Relaxed structures: LaAlSe2

In LaAlSe2, a fraction x of the Se atoms was replaced by S. Every composition used one cell of 8 atoms with 4 of these sites, and the atoms and the lattice relaxed.

LaAlSe2 (Pmn21), relaxed in AM05 (VASP):
{"group": "Pmn2_1", "cell": {"a": 4.107, "b": 7.722, "c": 5.906}, "sites": [["Al", "2a", 0, 0.6832, 0.8808], ["La", "2a", 0, 0.2018, 0.0011], ["Se", "2a", 0, 0.0927, 0.503], ["Se", "2a", 0, 0.5568, 0.2649]]}

LaAlSe2 (Pmn21), relaxed in mBEEF (VASP):
{"group": "Pmn2_1", "cell": {"a": 4.162, "b": 7.885, "c": 5.978}, "sites": [["Al", "2a", 0, 0.702, 0.8941], ["La", "2a", 0, 0.2128, 0.0015], ["Se", "2a", 0, 0.0894, 0.4987], ["Se", "2a", 0, 0.563, 0.2555]]}

LaAlSe2 (Pmn21), relaxed in PBEsol+D3 (SIESTA):
{"group": "Pmn2_1", "cell": {"a": 4.074, "b": 7.754, "c": 5.919}, "sites": [["Al", "2a", 0, 0.6829, 0.8787], ["La", "2a", 0, 0.2026, 0.0018], ["Se", "2a", 0, 0.0918, 0.5045], ["Se", "2a", 0, 0.5571, 0.2649]]}

La2Al2Se3S (Pm), relaxed in HSE06 (our DFT code):
{"group": "Pm", "cell": {"a": 5.913, "b": 4.101, "c": 7.745, "beta": 90.03}, "sites": [["Al", "1a", 0.1168, 0, 0.3146], ["Al", "1b", 0.6062, 0.5, 0.7018], ["La", "1a", 0.9976, 0, 0.7957], ["La", "1b", 0.5016, 0.5, 0.1972], ["S", "1a", 0.4996, 0, 0.9041], ["Se", "1a", 0.7387, 0, 0.4396], ["Se", "1b", 0.0006, 0.5, 0.089], ["Se", "1b", 0.2393, 0.5, 0.558]]}

La2Al2Se3S (Pm), relaxed in PBEsol (our DFT code):
{"group": "Pm", "cell": {"a": 5.857, "b": 4.066, "c": 7.618, "beta": 90.15}, "sites": [["Al", "1a", 0.8781, 0, 0.3208], ["Al", "1b", 0.3862, 0.5, 0.6929], ["La", "1a", 0.0005, 0, 0.8008], ["La", "1b", 0.4986, 0.5, 0.191], ["S", "1a", 0.5022, 0, 0.9029], ["Se", "1a", 0.2674, 0, 0.4429], ["Se", "1b", 0.0014, 0.5, 0.0925], ["Se", "1b", 0.7652, 0.5, 0.5561]]}

La2Al2Se3S (Pm), relaxed in r2SCAN (our DFT code):
{"group": "Pm", "cell": {"a": 5.947, "b": 4.108, "c": 7.785, "beta": 90.11}, "sites": [["Al", "1a", 0.1147, 0, 0.3119], ["Al", "1b", 0.6022, 0.5, 0.7061], ["La", "1a", 0.997, 0, 0.7943], ["La", "1b", 0.5024, 0.5, 0.1987], ["S", "1a", 0.5004, 0, 0.9032], ["Se", "1a", 0.7409, 0, 0.4383], ["Se", "1b", 0.0022, 0.5, 0.089], ["Se", "1b", 0.2406, 0.5, 0.5586]]}

La2Al2Se3S (Pm), relaxed in AM05 (VASP):
{"group": "Pm", "cell": {"a": 5.864, "b": 4.063, "c": 7.623, "beta": 90.17}, "sites": [["Al", "1a", 0.878, 0, 0.3212], ["Al", "1b", 0.3859, 0.5, 0.6926], ["La", "1a", 0.001, 0, 0.8007], ["La", "1b", 0.4991, 0.5, 0.1911], ["S", "1a", 0.5019, 0, 0.902], ["Se", "1a", 0.2673, 0, 0.4434], ["Se", "1b", 0.0014, 0.5, 0.0932], ["Se", "1b", 0.7649, 0.5, 0.5558]]}

La2Al2Se3S (Pm), relaxed in HISS (our DFT code):
{"group": "Pm", "cell": {"a": 5.916, "b": 4.093, "c": 7.773, "beta": 90.15}, "sites": [["Al", "1a", 0.1136, 0, 0.3099], ["Al", "1b", 0.6012, 0.5, 0.7079], ["La", "1a", 0.9973, 0, 0.793], ["La", "1b", 0.5023, 0.5, 0.2003], ["S", "1a", 0.5003, 0, 0.9041], ["Se", "1a", 0.7421, 0, 0.4376], ["Se", "1b", 0.0018, 0.5, 0.088], ["Se", "1b", 0.2418, 0.5, 0.5591]]}

LaAlSeS (Pm), relaxed in HSE06 (our DFT code):
{"group": "Pm", "cell": {"a": 5.862, "b": 4.088, "c": 7.724, "beta": 90.84}, "sites": [["Al", "1a", 0.1064, 0, 0.3055], ["Al", "1b", 0.5925, 0.5, 0.72], ["La", "1a", 0.994, 0, 0.785], ["La", "1b", 0.5122, 0.5, 0.2128], ["S", "1a", 0.4999, 0, 0.9062], ["S", "1a", 0.753, 0, 0.4295], ["Se", "1b", 0.0053, 0.5, 0.0833], ["Se", "1b", 0.2373, 0.5, 0.5575]]}

LaAlSeS (Pm), relaxed in PBEsol (our DFT code):
{"group": "Pm", "cell": {"a": 5.801, "b": 4.032, "c": 7.571, "beta": 90.04}, "sites": [["Al", "1a", 0.1092, 0, 0.3184], ["Al", "1b", 0.6111, 0.5, 0.695], ["La", "1a", 0.9987, 0, 0.7957], ["La", "1b", 0.5072, 0.5, 0.2016], ["S", "1a", 0.5, 0, 0.9029], ["S", "1a", 0.7404, 0, 0.441], ["Se", "1b", 0.0008, 0.5, 0.0909], ["Se", "1b", 0.2329, 0.5, 0.5545]]}

LaAlSeS (Pm), relaxed in r2SCAN (our DFT code):
{"group": "Pm", "cell": {"a": 5.897, "b": 4.098, "c": 7.772, "beta": 91.06}, "sites": [["Al", "1a", 0.1051, 0, 0.3015], ["Al", "1b", 0.587, 0.5, 0.7263], ["La", "1a", 0.9924, 0, 0.7828], ["La", "1b", 0.5135, 0.5, 0.2151], ["S", "1a", 0.5001, 0, 0.9064], ["S", "1a", 0.7566, 0, 0.4264], ["Se", "1b", 0.0068, 0.5, 0.083], ["Se", "1b", 0.2389, 0.5, 0.5584]]}

LaAlSeS (Pm), relaxed in AM05 (VASP):
{"group": "Pm", "cell": {"a": 5.806, "b": 4.029, "c": 7.578, "beta": 90.03}, "sites": [["Al", "1a", 0.1091, 0, 0.3187], ["Al", "1b", 0.6112, 0.5, 0.6949], ["La", "1a", 0.9983, 0, 0.7956], ["La", "1b", 0.5068, 0.5, 0.2018], ["S", "1a", 0.5003, 0, 0.9019], ["S", "1a", 0.7408, 0, 0.4414], ["Se", "1b", 0.0007, 0.5, 0.0914], ["Se", "1b", 0.2331, 0.5, 0.5542]]}

LaAlSeS (Pm), relaxed in mBEEF (VASP):
{"group": "Pm", "cell": {"a": 5.891, "b": 4.094, "c": 7.805, "beta": 91.34}, "sites": [["Al", "1a", 0.1042, 0, 0.2978], ["Al", "1b", 0.5834, 0.5, 0.7324], ["La", "1a", 0.9899, 0, 0.7794], ["La", "1b", 0.5136, 0.5, 0.2194], ["S", "1a", 0.5014, 0, 0.9054], ["S", "1a", 0.76, 0, 0.4224], ["Se", "1b", 0.0079, 0.5, 0.0823], ["Se", "1b", 0.24, 0.5, 0.5609]]}

LaAlSeS (Pm), relaxed in HISS (our DFT code):
{"group": "Pm", "cell": {"a": 5.869, "b": 4.08, "c": 7.755, "beta": 91.01}, "sites": [["Al", "1a", 0.1045, 0, 0.3011], ["Al", "1b", 0.5877, 0.5, 0.7256], ["La", "1a", 0.9928, 0, 0.7826], ["La", "1b", 0.5125, 0.5, 0.2153], ["S", "1a", 0.4997, 0, 0.907], ["S", "1a", 0.7574, 0, 0.4268], ["Se", "1b", 0.0059, 0.5, 0.0827], ["Se", "1b", 0.2399, 0.5, 0.559]]}

LaAlSeS (Pm), relaxed in PBEsol+D3 (SIESTA):
{"group": "Pm", "cell": {"a": 5.813, "b": 3.986, "c": 7.593, "beta": 90.31}, "sites": [["Al", "1a", 0.8879, 0, 0.3217], ["Al", "1b", 0.383, 0.5, 0.6881], ["La", "1a", 0.0031, 0, 0.7966], ["La", "1b", 0.4948, 0.5, 0.2001], ["S", "1a", 0.2617, 0, 0.4441], ["S", "1a", 0.5019, 0, 0.9018], ["Se", "1b", 0.001, 0.5, 0.093], ["Se", "1b", 0.7662, 0.5, 0.5546]]}

La2Al2SeS3 (Pm), unstable to distortion according to a learned potential, relaxed in HSE06 (our DFT code):
{"group": "Pm", "cell": {"a": 5.809, "b": 4.021, "c": 7.575, "beta": 90.06}, "sites": [["Al", "1a", 0.8889, 0, 0.3068], ["Al", "1b", 0.3984, 0.5, 0.6932], ["La", "1a", 0.9944, 0, 0.7989], ["La", "1b", 0.4999, 0.5, 0.1964], ["S", "1a", 0.4994, 0, 0.9045], ["S", "1b", 0.7559, 0.5, 0.5609], ["S", "1b", 0.9979, 0.5, 0.0959], ["Se", "1a", 0.2648, 0, 0.4435]]}

La2Al2SeS3 (Pm), unstable to distortion according to a learned potential, relaxed in PBEsol (our DFT code):
{"group": "Pm", "cell": {"a": 5.753, "b": 3.977, "c": 7.449, "beta": 90.08}, "sites": [["Al", "1a", 0.1219, 0, 0.3204], ["Al", "1b", 0.6054, 0.5, 0.6861], ["La", "1a", 0.0049, 0, 0.8061], ["La", "1b", 0.5026, 0.5, 0.1886], ["S", "1a", 0.4972, 0, 0.8997], ["S", "1b", 0.0008, 0.5, 0.0984], ["S", "1b", 0.2369, 0.5, 0.5551], ["Se", "1a", 0.7306, 0, 0.4456]]}

La2Al2SeS3 (Pm), unstable to distortion according to a learned potential, relaxed in r2SCAN (our DFT code):
{"group": "Pm", "cell": {"a": 5.844, "b": 4.029, "c": 7.615, "beta": 90.23}, "sites": [["Al", "1a", 0.8949, 0, 0.2995], ["Al", "1b", 0.4009, 0.5, 0.6974], ["La", "1a", 0.993, 0, 0.7964], ["La", "1b", 0.5003, 0.5, 0.199], ["S", "1a", 0.4975, 0, 0.9047], ["S", "1b", 0.7529, 0.5, 0.5633], ["S", "1b", 0.997, 0.5, 0.0966], ["Se", "1a", 0.2631, 0, 0.4432]]}

La2Al2SeS3 (Pm), unstable to distortion according to a learned potential, relaxed in AM05 (VASP):
{"group": "Pm", "cell": {"a": 5.757, "b": 3.973, "c": 7.453, "beta": 90.11}, "sites": [["Al", "1a", 0.122, 0, 0.3206], ["Al", "1b", 0.6054, 0.5, 0.6858], ["La", "1a", 0.0045, 0, 0.8061], ["La", "1b", 0.5022, 0.5, 0.1888], ["S", "1a", 0.4972, 0, 0.899], ["S", "1b", 0.0009, 0.5, 0.0992], ["S", "1b", 0.2373, 0.5, 0.5545], ["Se", "1a", 0.7308, 0, 0.446]]}

La2Al2SeS3 (Pm), unstable to distortion according to a learned potential, relaxed in HISS (our DFT code):
{"group": "Pm", "cell": {"a": 5.816, "b": 4.017, "c": 7.607, "beta": 90.32}, "sites": [["Al", "1a", 0.8974, 0, 0.2958], ["Al", "1b", 0.4012, 0.5, 0.6997], ["La", "1a", 0.9927, 0, 0.7943], ["La", "1b", 0.5009, 0.5, 0.2012], ["S", "1a", 0.4971, 0, 0.9066], ["S", "1b", 0.7506, 0.5, 0.565], ["S", "1b", 0.9975, 0.5, 0.0952], ["Se", "1a", 0.2621, 0, 0.4423]]}

LaAlS2 (Pmn21), unstable to distortion according to a learned potential, relaxed in PBEsol (our DFT code):
{"group": "Pmn2_1", "cell": {"a": 3.923, "b": 7.393, "c": 5.698}, "sites": [["Al", "2a", 0, 0.6813, 0.8916], ["La", "2a", 0, 0.1976, 0.9942], ["S", "2a", 0, 0.1003, 0.4999], ["S", "2a", 0, 0.5534, 0.2641]]}

LaAlS2 (Pmn21), unstable to distortion according to a learned potential, relaxed in r2SCAN (our DFT code):
{"group": "Pmn2_1", "cell": {"a": 4.0, "b": 7.554, "c": 5.791}, "sites": [["Al", "2a", 0, 0.7022, 0.9046], ["La", "2a", 0, 0.2096, 0.9948], ["S", "2a", 0, 0.0953, 0.4965], ["S", "2a", 0, 0.5614, 0.2539]]}

LaAlS2 (Pmn21), unstable to distortion according to a learned potential, relaxed in AM05 (VASP):
{"group": "Pmn2_1", "cell": {"a": 3.919, "b": 7.397, "c": 5.701}, "sites": [["Al", "2a", 0, 0.6811, 0.8917], ["La", "2a", 0, 0.1977, 0.9945], ["S", "2a", 0, 0.101, 0.4998], ["S", "2a", 0, 0.5529, 0.2638]]}

LaAlS2 (Pmn21), unstable to distortion according to a learned potential, relaxed in mBEEF (VASP):
{"group": "Pmn2_1", "cell": {"a": 4.007, "b": 7.589, "c": 5.791}, "sites": [["Al", "2a", 0, 0.712, 0.9092], ["La", "2a", 0, 0.2155, 0.9964], ["S", "2a", 0, 0.0937, 0.4943], ["S", "2a", 0, 0.5668, 0.2499]]}

LaAlS2 (Pmn21), unstable to distortion according to a learned potential, relaxed in HISS (our DFT code):
{"group": "Pmn2_1", "cell": {"a": 3.991, "b": 7.548, "c": 5.765}, "sites": [["Al", "2a", 0, 0.706, 0.9061], ["La", "2a", 0, 0.2119, 0.9951], ["S", "2a", 0, 0.0932, 0.4968], ["S", "2a", 0, 0.5632, 0.2519]]}

LaAlS2 (Pmn21), unstable to distortion according to a learned potential, relaxed in PBEsol+D3 (SIESTA):
{"group": "Pmn2_1", "cell": {"a": 3.87, "b": 7.402, "c": 5.702}, "sites": [["Al", "2a", 0, 0.6773, 0.8883], ["La", "2a", 0, 0.1969, 0.9951], ["S", "2a", 0, 0.1023, 0.501], ["S", "2a", 0, 0.5515, 0.2654]]}
